Computed properties of Nb6Mo5W (Imm2)

Nb6Mo5W was modelled from NbW (Fd-3m) by replacing 83.3% of the W by Mo in an ordered pattern.

Method
The DFT code relaxed the cell in r2SCAN, with the DFT code's soft PAW datasets, plane waves to 500 eV, Gaussian smearing of 0.1 eV. A copy was also relaxed with the hybrid HSE06 and PBEsol.

Computing times, on virtual CPUs of a shared Intel Xeon server
Method | k-points | One run
r2SCAN | 7×7×7 | 2.6 min on 2 CPUs
PBEsol | 7×7×7 | 3.7 min on 1 CPU
HSE06 | 7×7×7 | 1.9 min on 16 CPUs
One run is the wall time to compute the 12-atom cell from scratch, at fixed geometry with those k-points, plus any analysis of its bands, orbitals and charges, which differs between methods.

HSE06 tends to make a metal's bands too wide and its moments too large, so a GGA is often nearer to measurement. The density of states is a broadened average over interpolated bands, and can be 20% or more from the value at the Fermi level itself. The k-mesh alone can make changes of about 3% in the density of states, so its trend here is hardly resolved.

Structure
The crystal is orthorhombic (Imm2). Its primitive cell in POSCAR format:
Nb6Mo5W
1.0
3.2195 2.2765 2.2765
0 4.5534 -4.5534
-3.2091 2.269 6.8224
Nb W Mo
6 1 5
Direct
0.5 0.7484 0
0.8329 0.4179 0.3342
0.1671 0.0837 0.6658
0 0.4995 0
0.3339 0.1664 0.3322
0.6661 0.8342 0.6678
0 0.9996 0
0.3331 0.6671 0.3338
0.6669 0.3333 0.6662
0.5 0.2491 0
0.8335 0.917 0.333
0.1665 0.584 0.667

Properties
Property | Method and value
Formation energy (eV/atom) | r2SCAN gives −0.083, HSE06 gives −0.080, PBEsol gives −0.088
Volume per atom (Å³) | r2SCAN gives 16.65, HSE06 gives 16.42, PBEsol gives 16.29
Bulk modulus (GPa) | PBEsol gives 235
Density of states within 0.4 eV of E_F (states/eV per atom) | r2SCAN gives 0.69, HSE06 gives 0.60, PBEsol gives 0.69

It has no band gap in r2SCAN, and the states at the Fermi level are mainly Nb d and Mo d. It has none in HSE06 either. The machine-learned potential PET-MAD-S 1.6 disagrees on the bulk modulus, giving 148 GPa.

Stability
At 0 K, r2SCAN finds no imaginary vibration at the zone centre.